Relaxed structures: Sc2Mn2CSi2

Films of Sc2Mn2CSi2 with (100) faces were cut to different thicknesses. Each has the bulk's composition, and bare surfaces. Indices refer to the conventional cell of the ordered crystal (I4/mmm). The in-plane lattice was held at the bulk's, and all atoms relaxed.

Sc2Mn2CSi2 (I4/mmm), spin-polarized, relaxed in PBEsol:
{"group": "I4/mmm", "cell": {"a": 3.775, "c": 13.314}, "sites": [["C", "2a", 0, 0, 0], ["Mn", "4c", 0, 0.5, 0], ["Sc", "4e", 0, 0, 0.1701], ["Si", "4e", 0, 0, 0.3834]]}

The (100) surface of Sc2Mn2CSi2 (I4/mmm), 3.8 Å film, spin-polarized, relaxed in r2SCAN:
14
Lattice="13.5129 0 0 0 3.7966 0 0 0 14.887" pbc="T T F"
C 6.756 1.898 6.216
Mn 0 0 6.301
Si 1.733 1.898 6.497
Sc 4.553 1.898 6.531
Sc 8.96 1.898 6.531
Si 11.78 1.898 6.497
Mn 6.756 0 6.585
Mn 0 1.898 8.302
Sc 2.204 0 8.356
Si 5.023 0 8.39
Si 8.49 0 8.39
Sc 11.309 0 8.356
Mn 6.756 1.898 8.586
C 0 0 8.671

The (100) surface of Sc2Mn2CSi2 (I4/mmm), 3.8 Å film, spin-polarized, relaxed in PBEsol:
14
Lattice="13.3138 0 0 0 3.7747 0 0 0 14.887" pbc="T T F"
C 6.657 1.887 6.15
Mn 6.657 0 6.504
Sc 4.444 1.887 6.513
Sc 8.87 1.887 6.513
Mn 0 0 6.641
Si 1.545 1.887 6.581
Si 11.769 1.887 6.581
Mn 6.657 1.887 8.246
Si 5.112 0 8.306
Si 8.202 0 8.306
Sc 2.213 0 8.374
Sc 11.101 0 8.374
Mn 0 1.887 8.383
C 0 0 8.737

The (100) surface of Sc2Mn2CSi2 (I4/mmm), 5.7 Å film, spin-polarized, relaxed in r2SCAN (doubtful):
21
Lattice="13.5129 0 0 0 3.7966 0 0 0 16.7741" pbc="T T F"
C 6.756 1.898 6.229
Mn 0 0 6.384
Si 1.606 1.898 6.424
Si 11.907 1.898 6.424
Sc 4.515 1.898 6.525
Sc 8.997 1.898 6.525
Mn 6.756 0 6.597
C 0 0 8.387
Sc 2.274 0 8.387
Si 5.045 0 8.387
Si 8.468 0 8.387
Sc 11.239 0 8.387
Mn 0 1.898 8.387
Mn 6.756 1.898 8.387
Mn 6.756 0 10.177
Sc 4.515 1.898 10.249
Sc 8.997 1.898 10.249
Mn 0 0 10.39
Si 1.606 1.898 10.35
Si 11.907 1.898 10.35
C 6.756 1.898 10.545

The (100) surface of Sc2Mn2CSi2 (I4/mmm), 5.7 Å film, spin-polarized, relaxed in PBEsol:
21
Lattice="13.3138 0 0 0 3.7747 0 0 0 16.7741" pbc="T T F"
C 6.657 1.887 6.327
Mn 0 0 6.536
Si 1.523 1.887 6.46
Sc 4.466 1.887 6.53
Sc 8.848 1.887 6.53
Si 11.791 1.887 6.46
Mn 6.657 0 6.657
C 0 0 8.387
Sc 2.274 0 8.387
Si 5.07 0 8.387
Si 8.244 0 8.387
Sc 11.04 0 8.387
Mn 0 1.887 8.387
Mn 6.657 1.887 8.387
Mn 6.657 0 10.118
Mn 0 0 10.238
Sc 4.466 1.887 10.244
Sc 8.848 1.887 10.244
Si 1.523 1.887 10.315
Si 11.791 1.887 10.315
C 6.657 1.887 10.447

The (100) surface of Sc2Mn2CSi2 (I4/mmm), 7.5 Å film, spin-polarized, relaxed in r2SCAN:
28
Lattice="13.5129 0 0 0 3.7966 0 0 0 18.6611" pbc="T T F"
C 6.756 1.898 6.18
Mn 0 0 6.284
Si 1.63 1.898 6.394
Si 11.883 1.898 6.394
Sc 4.52 1.898 6.471
Sc 8.993 1.898 6.471
Mn 6.756 0 6.56
C 0 0 8.329
Sc 2.276 0 8.344
Si 5.037 0 8.32
Si 8.476 0 8.32
Sc 11.237 0 8.344
Mn 6.756 1.898 8.334
Mn 0 1.898 8.381
Mn 0 0 10.327
Mn 6.756 0 10.28
Si 1.719 1.898 10.341
Sc 4.481 1.898 10.317
C 6.756 1.898 10.332
Sc 9.032 1.898 10.317
Si 11.794 1.898 10.341
Mn 0 1.898 12.101
Sc 2.236 0 12.19
Sc 11.277 0 12.19
Si 5.127 0 12.267
Si 8.386 0 12.267
Mn 6.756 1.898 12.377
C 0 0 12.481

The (100) surface of Sc2Mn2CSi2 (I4/mmm), 7.5 Å film, spin-polarized, relaxed in PBEsol:
28
Lattice="13.3138 0 0 0 3.7747 0 0 0 18.6611" pbc="T T F"
C 6.657 1.887 6.27
Si 1.45 1.887 6.465
Sc 4.46 1.887 6.533
Sc 8.854 1.887 6.533
Si 11.863 1.887 6.465
Mn 0 0 6.589
Mn 6.657 0 6.605
C 0 0 8.418
Sc 2.264 0 8.352
Si 5.087 0 8.368
Si 8.227 0 8.368
Sc 11.049 0 8.352
Mn 6.657 1.887 8.353
Mn 0 1.887 8.471
Mn 6.657 0 10.19
C 6.657 1.887 10.243
Mn 0 0 10.308
Si 1.57 1.887 10.293
Sc 4.393 1.887 10.309
Sc 8.921 1.887 10.309
Si 11.743 1.887 10.293
Sc 2.197 0 12.128
Sc 11.117 0 12.128
Mn 0 1.887 12.057
Mn 6.657 1.887 12.073
Si 5.207 0 12.196
Si 8.107 0 12.196
C 0 0 12.391

The (100) surface of Sc2Mn2CSi2 (I4/mmm), 9.4 Å film, spin-polarized, relaxed in r2SCAN (doubtful):
35
Lattice="13.5129 0 0 0 3.7966 0 0 0 20.5482" pbc="T T F"
C 6.756 1.898 6.221
Mn 0 0 6.363
Si 1.571 1.898 6.385
Si 11.942 1.898 6.385
Sc 4.537 1.898 6.536
Sc 8.976 1.898 6.536
Mn 6.756 0 6.607
C 0 0 8.278
Sc 2.289 0 8.33
Sc 11.224 0 8.33
Si 5.096 0 8.369
Si 8.416 0 8.369
Mn 0 1.898 8.4
Mn 6.756 1.898 8.399
Mn 0 0 10.274
Mn 6.756 0 10.274
Si 1.656 1.898 10.274
Sc 4.454 1.898 10.274
C 6.756 1.898 10.274
Sc 9.059 1.898 10.274
Si 11.857 1.898 10.274
Mn 0 1.898 12.148
Mn 6.756 1.898 12.149
Sc 2.289 0 12.218
Si 5.096 0 12.179
Si 8.416 0 12.179
Sc 11.224 0 12.218
C 0 0 12.27
Mn 6.756 0 13.941
Sc 4.537 1.898 14.012
Sc 8.976 1.898 14.012
Mn 0 0 14.185
Si 1.571 1.898 14.163
Si 11.942 1.898 14.163
C 6.756 1.898 14.327

The (100) surface of Sc2Mn2CSi2 (I4/mmm), 9.4 Å film, spin-polarized, relaxed in PBEsol:
35
Lattice="13.3138 0 0 0 3.7747 0 0 0 20.5482" pbc="T T F"
C 6.657 1.887 6.29
Si 1.449 1.887 6.45
Sc 4.462 1.887 6.544
Sc 8.852 1.887 6.544
Si 11.865 1.887 6.45
Mn 0 0 6.559
Mn 6.657 0 6.629
C 0 0 8.367
Sc 2.263 0 8.352
Si 5.103 0 8.374
Si 8.211 0 8.374
Sc 11.05 0 8.352
Mn 6.657 1.887 8.398
Mn 0 1.887 8.451
Mn 0 0 10.274
Mn 6.657 0 10.274
Si 1.571 1.887 10.274
Sc 4.4 1.887 10.274
C 6.657 1.887 10.274
Sc 8.914 1.887 10.274
Si 11.743 1.887 10.274
Mn 0 1.887 12.097
C 0 0 12.181
Sc 2.263 0 12.196
Si 5.103 0 12.174
Si 8.211 0 12.174
Sc 11.05 0 12.196
Mn 6.657 1.887 12.15
Mn 6.657 0 13.92
Mn 0 0 13.989
Sc 4.462 1.887 14.005
Sc 8.852 1.887 14.005
Si 1.449 1.887 14.098
Si 11.865 1.887 14.098
C 6.657 1.887 14.258
